Relaxed structures: CdHgI4

One point defect at a time was put into CdHgI4: Cd vacancy; Hg-on-Cd antisite; H interstitial. The perfect cell has 24 atoms. Its lattice was held, and the atoms relaxed.

CdHgI4 (P-4m2), relaxed in vdW-DF2 (SIESTA):
{"group": "P-4m2", "cell": {"a": 4.586, "c": 13.092}, "sites": [["Cd", "1d", 0, 0, 0.5], ["Hg", "1b", 0.5, 0.5, 0], ["I", "2g", 0, 0.5, 0.3604], ["I", "2g", 0, 0.5, 0.8571]]}

A neutral Cd vacancy in CdHgI4 (P-4m2), 24-atom cell, relaxed in PBE+D3(BJ) (VASP):
23
Lattice="0 8.8029 0 -8.8029 0 0 4.4015 4.4015 12.4851" pbc="T T T"
Hg -2.216 6.573 0.069
I -6.652 8.786 1.731
I -6.668 4.326 1.785
I -2.195 4.332 1.799
I -2.203 8.788 1.84
I -4.234 2.303 4.421
I -0.157 6.52 4.413
I -4.602 6.617 4.432
I 0.456 10.58 5.26
Cd -4.027 8.836 6.047
Cd -4.311 4.492 6.24
Cd 0.034 4.776 6.432
I 1.777 9.259 7.22
I -2.186 4.201 8.048
I 2.304 4.569 8.059
I -2.283 8.645 8.067
I -0.015 6.6 10.639
I -4.47 6.608 10.68
I -4.477 10.937 10.694
I -0.016 10.953 10.749
Hg -2.23 6.587 12.411
Hg 2.146 6.548 12.482
Hg -2.269 10.935 12.482

A neutral Cd vacancy in CdHgI4 (P-4m2), 24-atom cell, relaxed in vdW-DF2 (SIESTA):
23
Lattice="0 9.1711 0 -9.1711 0 0 4.5855 4.5855 13.0922" pbc="T T T"
Hg -2.287 6.895 0.04
I -6.875 9.173 1.836
I -6.927 4.547 1.878
I -2.264 4.575 1.895
I -2.233 9.201 1.906
I -4.434 2.336 4.713
I -0.072 6.816 4.737
I -4.609 6.899 4.683
I 0.157 1.891 5.326
Cd -4.54 4.631 6.543
Cd 0.027 4.591 6.507
Cd -4.58 9.198 6.58
I 1.892 9.327 7.761
I -2.355 9.099 8.35
I -2.272 4.562 8.404
I 2.337 4.736 8.373
I -4.595 6.907 11.192
I 0.03 6.938 11.181
I -4.624 11.415 11.209
I 0.002 11.466 11.251
Hg -2.276 6.884 13.047
Hg 2.305 6.891 13.089
Hg -2.33 11.426 13.089

A neutral Hg-on-Cd antisite in CdHgI4 (P-4m2), 24-atom cell, relaxed in PBE+D3(BJ) (VASP):
{"group": "I-4m2", "cell": {"a": 8.803, "c": 24.97}, "sites": [["Cd", "2b", 0, 0, 0.5], ["Cd", "4f", 0, 0.5, 0.5003], ["Hg", "2a", 0, 0, 0], ["Hg", "8h", 0.2499, 0.2501, 0.25], ["I", "8i", 0, 0.2499, 0.1784], ["I", "8i", 0, 0.2503, 0.6783], ["I", "8i", 0, 0.2504, 0.4297], ["I", "8i", 0, 0.2515, 0.9287]]}

A neutral Hg-on-Cd antisite in CdHgI4 (P-4m2), 24-atom cell, relaxed in vdW-DF2 (SIESTA):
{"group": "I-4m2", "cell": {"a": 9.171, "c": 26.184}, "sites": [["Cd", "2b", 0, 0, 0.5], ["Cd", "4f", 0, 0.5, 0.5002], ["Hg", "2a", 0, 0, 0], ["Hg", "8h", 0.2497, 0.2503, 0.25], ["I", "8i", 0, 0.2495, 0.6787], ["I", "8i", 0, 0.2502, 0.1784], ["I", "8i", 0, 0.2504, 0.4304], ["I", "8i", 0, 0.2525, 0.9291]]}

A neutral H interstitial in CdHgI4 (P-4m2), 24-atom cell, relaxed in PBE+D3(BJ) (VASP):
25
Lattice="0 8.8029 0 -8.8029 0 0 4.4015 4.4015 12.4851" pbc="T T T"
Hg -6.366 2.19 0.139
Hg -2.396 2.19 0.139
Hg -6.366 6.649 0.139
Hg -2.396 6.649 0.139
I -6.681 4.42 1.853
I -2.081 4.42 1.853
I -6.618 8.821 1.934
I -2.144 8.821 1.934
I -4.381 2.224 4.5
I 0.02 2.19 4.54
I -4.381 6.615 4.5
I 0.02 6.649 4.54
Cd 0.02 4.42 6.246
Cd -4.381 8.821 6.241
Cd -4.381 4.42 6.254
Cd 0.02 8.821 6.342
I -2.179 4.42 8.013
I 2.22 4.42 8.013
I -2.221 8.821 8.063
I 2.262 8.821 8.063
I 0.02 6.615 10.608
I 0.02 11.027 10.608
I -4.381 6.342 10.809
I -4.381 11.3 10.809
H -4.381 4.42 10.9

A neutral H interstitial in CdHgI4 (P-4m2), 24-atom cell, relaxed in vdW-DF2 (SIESTA):
25
Lattice="0 9.1711 0 -9.1711 0 0 4.5855 4.5855 13.0922" pbc="T T T"
Hg -6.64 2.269 0.146
Hg -2.489 2.269 0.146
Hg -6.64 6.94 0.146
Hg -2.489 6.94 0.146
I -6.955 4.604 1.926
I -2.173 4.604 1.926
I -6.881 9.19 2.043
I -2.248 9.19 2.043
I -4.564 2.309 4.744
I -4.564 6.9 4.744
I 0.021 2.282 4.774
I 0.021 6.927 4.774
Cd 0.021 4.604 6.544
Cd -4.564 4.604 6.552
Cd -4.564 9.19 6.569
Cd 0.021 9.19 6.645
I -2.268 4.604 8.375
I 2.311 4.604 8.375
I -2.307 9.19 8.451
I 2.35 9.19 8.451
I 0.021 6.887 11.133
I 0.021 11.493 11.133
I -4.564 6.582 11.327
I -4.564 11.798 11.327
H -4.564 4.604 11.406
